Relaxed structures: YSc2InN4

In YSc2InN4, every Y atom was replaced by Al or Ga. Each began in the structure of YSc2InN4, and the atoms and the lattice relaxed within its symmetry.

GaSc2InN4 (I4/mmm), relaxed in PBEsol (VASP):
{"group": "I4/mmm", "cell": {"a": 4.474, "c": 8.941}, "sites": [["Ga", "2a", 0, 0, 0], ["In", "2b", 0, 0, 0.5], ["N", "4c", 0, 0.5, 0], ["N", "4e", 0, 0, 0.2349], ["Sc", "4d", 0, 0.5, 0.25]]}
